Relaxed structures: InAgTe2

Films of InAgTe2 with (100) faces were cut to different thicknesses. Each has the bulk's composition, and bare surfaces. Indices refer to the conventional cell of the ordered crystal (P-421m). The in-plane lattice was held at the bulk's, and all atoms relaxed.

InAgTe2 (P-421m), relaxed in PBE (VASP):
{"group": "P-42_1m", "cell": {"a": 7.332, "c": 4.444}, "sites": [["Ag", "2a", 0, 0, 0], ["In", "2c", 0, 0.5, 0.266], ["Te", "4e", 0.1973, 0.6973, 0.7561]]}

The (100) surface of InAgTe2 (P-421m), 3.7 Å film, relaxed in PBE (VASP):
4
Lattice="7.3316 0 0 0 4.4436 0 0 0 15.8922" pbc="T T F"
Te 5.901 3.642 6.53
In 0 1.42 7.946
Ag 3.666 3.64 7.946
Te 1.43 3.642 9.363

The (100) surface of InAgTe2 (P-421m), 7.3 Å film, relaxed in PBE (VASP):
8
Lattice="7.3316 0 0 0 4.4436 0 0 0 19.5581" pbc="T T F"
Te 5.96 4.4 6.302
In 6.643 2.175 7.951
Ag 4.048 4.166 8.27
Te 1.678 3.207 9.19
Te 5.344 1.236 10.368
Ag 0.382 0.277 11.288
In 2.977 2.269 11.607
Te 2.295 0.044 13.256

The (100) surface of InAgTe2 (P-421m), 11.0 Å film, relaxed in PBE (VASP):
12
Lattice="7.3316 0 0 0 4.4436 0 0 0 23.224" pbc="T T F"
Te 6.486 3.945 6.338
Ag 4.21 3.673 7.792
In 7.224 1.705 8.06
Te 1.923 3.378 9.25
Te 5.248 0.882 10.084
Ag 0 0.202 11.612
In 3.666 2.751 11.612
Te 2.084 0.882 13.14
Te 5.409 3.378 13.974
In 0.108 1.705 15.164
Ag 3.122 3.673 15.432
Te 0.846 3.945 16.886

The (100) surface of InAgTe2 (P-421m), 14.7 Å film, relaxed in PBE (VASP):
16
Lattice="7.3316 0 0 0 4.4436 0 0 0 26.89" pbc="T T F"
Te 6.17 0.814 5.736
Ag 3.881 0.408 7.025
In 6.77 3.01 7.495
Te 1.679 0.074 8.473
Te 5.474 2.129 9.898
In 3.127 3.511 10.694
Ag 7.158 2.212 12.032
Te 2.399 1.311 12.436
Te 6.065 3.132 14.454
Ag 3.492 2.231 14.858
In 6.793 0.932 16.196
Te 1.809 2.314 16.992
Te 5.345 4.369 18.417
In 3.105 1.433 19.395
Ag 0.215 4.036 19.865
Te 2.504 3.63 21.154
